Trigonal FeNiSbCl from first principles

This crystal was built from FeNiAsBr (P3m1; itself made from NiTe by substitution) by replacing As by Sb, then replacing Br by Cl.

The geometry is from PBEsol (VASP, 450 eV cutoff) under symmetry constraints. Values from the machine-learned potential PET-OMat-S follow a separate relaxation.

Computing times, on virtual CPUs of a shared server
Method | k-points | One run
PBEsol (VASP) | 11×11×7 | 4 min on 2 CPUs
PET-OMat-S | n/a | under 1 s on 1 CPU
One run is the wall time to compute the 4-atom cell from scratch, at fixed geometry with those k-points, plus any analysis of its bands, orbitals and charges, which differs between methods.

The cell's proportions changed by 48% as it relaxed. A machine-learned potential finds that this structure, once disturbed, distorts and gains at least 189 meV per atom. The density of states is a broadened average over interpolated bands, and can be 20% or more from the value at the Fermi level itself. The Fermi velocity is from interpolated bands, which at times puts it 10 to 20% too low. The spins were started parallel, and another order may lie lower.

Property | PBEsol | PET-OMat-S
Formation energy (eV/atom) | 0.090 | 0.055
Spin moment per atom (μB) | 0.58 | n/a
Volume per atom (Å³) | 16.67 | 17.95
Density of states at E_F (states/eV per atom) | 0.65 | n/a
Mean Fermi velocity (10⁵ m/s) | 1.8 | n/a

It has no band gap in PBEsol, and the states at the Fermi level are mainly Fe d and Ni d.

At 0 K, PET-OMat-S finds it unstable against strain. In PBEsol it is unstable against its elements.

The crystal is trigonal (P3m1). Its primitive cell in POSCAR format:
FeNiSbCl
1.0
3.3455 0 0
-1.6728 2.8973 0
0 0 6.8778
Fe Ni Sb Cl
1 1 1 1
Direct
0 0 0.9873
0 0 0.4798
0.3333 0.6667 0.2541
0.6667 0.3333 0.7787